Crystal record: Eu2InAl3 (R-3m)

Eu2InAl3 was modelled from Eu2GaAl3 (R-3m) by replacing Ga by In.

PBEsol: plane-wave DFT (VASP), gave the structure
MACE-MPA-0: machine-learned potential, relaxed for itself
LDA: all-electron DFT (FLEUR), at the PBEsol geometry

Computing times, on virtual CPUs of a shared server
Method | k-points | One run
PBEsol (VASP) | 8×8×8 | 2.1 min on 16 CPUs
SCAN (VASP) | 8×8×8 | 27 min on 12 CPUs
MACE-MPA-0 | n/a | under 1 s on 1 CPU
One run is the wall time to compute the 6-atom cell from scratch, at fixed geometry with those k-points, plus any analysis of its bands, orbitals and charges, which differs between methods.

PBEsol: Without U the 4f levels lie too near the Fermi level. LDA: The open 4f shell is treated as ordinary bands, which puts it at or too near the Fermi level, so gaps aren't realistic. Bulk Eu2InAl3 was computed with parallel spins. At its relaxed geometry under PBEsol, one antiparallel start ends within 15 meV per magnetic atom, so the true order is left open.

The crystal is trigonal (R-3m). Its primitive cell in JSON:
{"lattice_angstrom": [[2.8436, 1.6418, 4.7465], [-2.8436, 1.6418, 4.7465], [0.0, -3.2836, 4.7465]], "species": ["Al", "Al", "Al", "In", "Eu", "Eu"], "fractional": [[0.0, 0.5, 0.5], [0.5, 0.0, 0.5], [0.5, 0.5, 0.0], [0.5, 0.5, 0.5], [0.8765, 0.8765, 0.8765], [0.1235, 0.1235, 0.1235]]}

Formation energy (eV/atom): PBEsol gives −0.450, MACE-MPA-0 gives −0.396
Spin moment per atom (μB): PBEsol gives 2.33, LDA gives 2.31
Volume per atom (Å³): PBEsol gives 22.16, MACE-MPA-0 gives 23.38
Bulk modulus (GPa): MACE-MPA-0 gives 46

It has no band gap in PBEsol, and the states at the Fermi level are mainly Eu f.

At 0 K, MACE-MPA-0 finds no imaginary vibration in a supercell of 48 atoms.